Trigonal AgAuTe2 from first principles

This crystal was built from CuAuTe2 (P3m1) by replacing Cu by Ag.

Our DFT code relaxed the cell in r2SCAN, with our DFT code's soft PAW datasets, plane waves to 500 eV, Gaussian smearing of 0.1 eV. A copy was also relaxed with the hybrid HSE06 (our DFT code).

Computing times, on virtual CPUs of a shared AMD EPYC server
Method | k-points | One run
r2SCAN (our DFT code) | 11×11×6 | 73 s on 1 CPU
revTPSS (VASP) | 11×11×6 | not given
OFR2 (VASP) | 11×11×6 | not given
HSE06 (our DFT code) | 9×9×5 | 58 s on 6 CPUs
HSEsol+SOC (our DFT code) | 9×9×5 | 2.1 min on 16 CPUs
One run is the wall time to compute the 4-atom cell from scratch, at fixed geometry with those k-points, plus any analysis of its bands, orbitals and charges, which differs between methods.

The plasma energy is the unscreened one, from the bands' slopes on the Fermi surface, which was sampled on a fine grid of its own, and not on the k-mesh. It is not the plasmon's energy, which is shifted by transitions between bands. Among metals that have been measured, Drude fits to optical data mostly come within 10% of such values for simple and noble metals. They are up to about 40% lower for transition metals and their compounds, and lower still for strongly correlated ones. The mean over directions is a root mean square. Spin-orbit coupling can matter with Au: in tests on metals with 5d elements, it lowered the plasma energy by 5% typically and 17% at most. The resistivity is only the part that phonons cause in a perfect, ordered crystal, by the Boltzmann equation with harmonic phonons and no thermal expansion. In tests, half of 74 compounds measured 1.1 to 2 times r2SCAN's value, or 1.2 to 2.1 times PBEsol's, in part from their defects. A quarter measured more, carbides often several times as much, and a few about a third less than was computed. Spin-orbit coupling is left out, and can matter with Au: in tests with Ta, W, Re, Ir and Pt, leaving it out put the resistivity 4 to 36% low. With a mean free path under about 3 nm a real metal's resistivity begins to saturate. That is left out, and may be why PBEsol puts titanium's and vanadium's about 25% high. Vanadium's is 60% high in r2SCAN, which makes its coupling too strong. The mean over directions is the inverse of the mean conductivity, and is near a polycrystal's value. HSE06 tends to make a metal's bands too wide and its moments too large, so a GGA is often nearer to measurement.

The crystal is trigonal (P3m1). Its primitive cell in extended XYZ format, in Å:
4
Lattice="4.2801 0 0 -2.1401 3.7067 0 0 0 7.6236" pbc="T T T"
Ag 0 0 7.533
Te 0 0 4.807
Te 0 2.471 1.071
Au 0 2.471 3.722

At 0 K, r2SCAN finds no imaginary vibration in a supercell of 128 atoms, though the machine-learned potential SevenNet-l3i5 finds it unstable, with imaginary vibration in a supercell of 16 atoms (down to 35i cm⁻¹). In r2SCAN it is unstable against its elements.

Formation energy (eV/atom): r2SCAN gives 0.054, HSE06 gives 0.076
Volume per atom (Å³): r2SCAN gives 30.24, HSE06 gives 30.03
Resistivity from phonons at 300 K (mean over directions), in μΩ cm: r2SCAN gives 58.5
Drude plasma energy (mean over directions), in eV: r2SCAN gives 4.46

It has no band gap in r2SCAN. It has none in HSE06 or HSEsol+SOC either. RevTPSS in the program VASP disagrees on the formation energy, giving 0.202 eV/atom.